Cubic Y2BiS from first principles

Y2BiS was built from Y2BiTe (R-3m) by rearranging the Te and Bi atoms into a pattern of space group Fd-3m, then replacing Te by S.

How was it computed?
VASP relaxed the cell in r2SCAN, with PBE PAW potentials (S, Y_sv, Bi_d), a 450 eV cutoff, Gaussian smearing of 0.1 eV. A copy was also relaxed with PBEsol (GPAW) and the machine-learned potential PET-OMat-S.

Computing times, on virtual CPUs of a shared AMD EPYC server
Method | k-points | One run
r2SCAN (VASP) | 5×5×5 | not given
PBEsol (GPAW) | 5×5×5 | 9.7 min on 8 CPUs
PET-OMat-S | n/a | under 1 s on 1 CPU
One run is the wall time to compute the 16-atom cell from scratch, at fixed geometry with those k-points, plus any analysis of its bands, orbitals and charges, which differs between methods.

The formation energy's elemental references include the S8 molecule. The density of states is a broadened average over interpolated bands, and can be 20% or more from the value at the Fermi level itself.

What does the calculation predict?
Property | Method and value
Formation energy (eV/atom) | r2SCAN gives −1.648, PBEsol gives −1.511, PET-OMat-S gives −1.387
Volume per atom (Å³) | r2SCAN gives 26.04, PBEsol gives 24.97, PET-OMat-S gives 26.22
Bulk modulus (GPa) | PET-OMat-S gives 64
Density of states within 0.4 eV of E_F (states/eV per atom) | r2SCAN gives 0.35, PBEsol gives 0.37

It has no band gap in r2SCAN, and the states at the Fermi level are mainly Y d.

What is known of its stability?
At 0 K, PET-OMat-S finds no imaginary vibration at the zone centre.

Where are the atoms?
The crystal is cubic, Fd-3m (No. 227, origin choice 1), with a = 11.856 Å. Its sites are Y 32e (0.1359, 0.1359, 0.3641); S 16c (0.1250, 0.1250, 0.1250); Bi 16d (0.1250, 0.1250, 0.6250).